Relaxed structures: NbN

Hydrostatic pressure was applied to NbN. The atoms and the lattice relaxed at each pressure.

NbN (P63/mmc), relaxed in r2SCAN (VASP):
{"group": "P6_3/mmc", "cell": {"a": 2.991, "c": 5.632}, "sites": [["N", "2a", 0, 0, 0], ["Nb", "2c", "1/3", "2/3", 0.25]]}

NbN (P63/mmc), relaxed in vdW-DF-cx (SIESTA):
{"group": "P6_3/mmc", "cell": {"a": 2.968, "c": 5.551}, "sites": [["N", "2a", 0, 0, 0], ["Nb", "2c", "1/3", "2/3", 0.25]]}

NbN (P63/mmc), at 5 GPa, relaxed in PBE (Quantum ESPRESSO):
{"group": "P6_3/mmc", "cell": {"a": 2.967, "c": 5.536}, "sites": [["N", "2a", 0, 0, 0], ["Nb", "2c", "1/3", "2/3", 0.25]]}

NbN (P63/mmc), at 5 GPa, relaxed in PBEsol (GPAW):
{"group": "P6_3/mmc", "cell": {"a": 2.94, "c": 5.467}, "sites": [["N", "2a", 0, 0, 0], ["Nb", "2c", "1/3", "2/3", 0.25]]}

NbN (P63/mmc), at 5 GPa, relaxed in r2SCAN (VASP):
{"group": "P6_3/mmc", "cell": {"a": 2.976, "c": 5.604}, "sites": [["N", "2a", 0, 0, 0], ["Nb", "2c", "1/3", "2/3", 0.25]]}

NbN (P63/mmc), at 5 GPa, relaxed in vdW-DF-cx (SIESTA):
{"group": "P6_3/mmc", "cell": {"a": 2.953, "c": 5.523}, "sites": [["N", "2a", 0, 0, 0], ["Nb", "2c", "1/3", "2/3", 0.25]]}

NbN (P63/mmc), at 10 GPa, relaxed in PBE (Quantum ESPRESSO):
{"group": "P6_3/mmc", "cell": {"a": 2.953, "c": 5.509}, "sites": [["N", "2a", 0, 0, 0], ["Nb", "2c", "1/3", "2/3", 0.25]]}

NbN (P63/mmc), at 10 GPa, relaxed in PBEsol (GPAW):
{"group": "P6_3/mmc", "cell": {"a": 2.926, "c": 5.443}, "sites": [["N", "2a", 0, 0, 0], ["Nb", "2c", "1/3", "2/3", 0.25]]}

NbN (P63/mmc), at 10 GPa, relaxed in r2SCAN (VASP):
{"group": "P6_3/mmc", "cell": {"a": 2.963, "c": 5.578}, "sites": [["N", "2a", 0, 0, 0], ["Nb", "2c", "1/3", "2/3", 0.25]]}

NbN (P63/mmc), at 10 GPa, relaxed in vdW-DF-cx (SIESTA):
{"group": "P6_3/mmc", "cell": {"a": 2.94, "c": 5.5}, "sites": [["N", "2a", 0, 0, 0], ["Nb", "2c", "1/3", "2/3", 0.25]]}

NbN (P63/mmc), at 15 GPa, relaxed in PBE (Quantum ESPRESSO):
{"group": "P6_3/mmc", "cell": {"a": 2.94, "c": 5.484}, "sites": [["N", "2a", 0, 0, 0], ["Nb", "2c", "1/3", "2/3", 0.25]]}

NbN (P63/mmc), at 15 GPa, relaxed in PBEsol (GPAW):
{"group": "P6_3/mmc", "cell": {"a": 2.914, "c": 5.421}, "sites": [["N", "2a", 0, 0, 0], ["Nb", "2c", "1/3", "2/3", 0.25]]}

NbN (P63/mmc), at 15 GPa, relaxed in r2SCAN (VASP):
{"group": "P6_3/mmc", "cell": {"a": 2.95, "c": 5.554}, "sites": [["N", "2a", 0, 0, 0], ["Nb", "2c", "1/3", "2/3", 0.25]]}

NbN (P63/mmc), at 15 GPa, relaxed in vdW-DF-cx (SIESTA):
{"group": "P6_3/mmc", "cell": {"a": 2.927, "c": 5.477}, "sites": [["N", "2a", 0, 0, 0], ["Nb", "2c", "1/3", "2/3", 0.25]]}

NbN (P63/mmc), at 20 GPa, relaxed in PBE (Quantum ESPRESSO):
{"group": "P6_3/mmc", "cell": {"a": 2.928, "c": 5.461}, "sites": [["N", "2a", 0, 0, 0], ["Nb", "2c", "1/3", "2/3", 0.25]]}

NbN (P63/mmc), at 20 GPa, relaxed in PBEsol (GPAW):
{"group": "P6_3/mmc", "cell": {"a": 2.902, "c": 5.399}, "sites": [["N", "2a", 0, 0, 0], ["Nb", "2c", "1/3", "2/3", 0.25]]}

NbN (P63/mmc), at 20 GPa, relaxed in r2SCAN (VASP):
{"group": "P6_3/mmc", "cell": {"a": 2.938, "c": 5.53}, "sites": [["N", "2a", 0, 0, 0], ["Nb", "2c", "1/3", "2/3", 0.25]]}

NbN (P63/mmc), at 20 GPa, relaxed in vdW-DF-cx (SIESTA):
{"group": "P6_3/mmc", "cell": {"a": 2.915, "c": 5.455}, "sites": [["N", "2a", 0, 0, 0], ["Nb", "2c", "1/3", "2/3", 0.25]]}
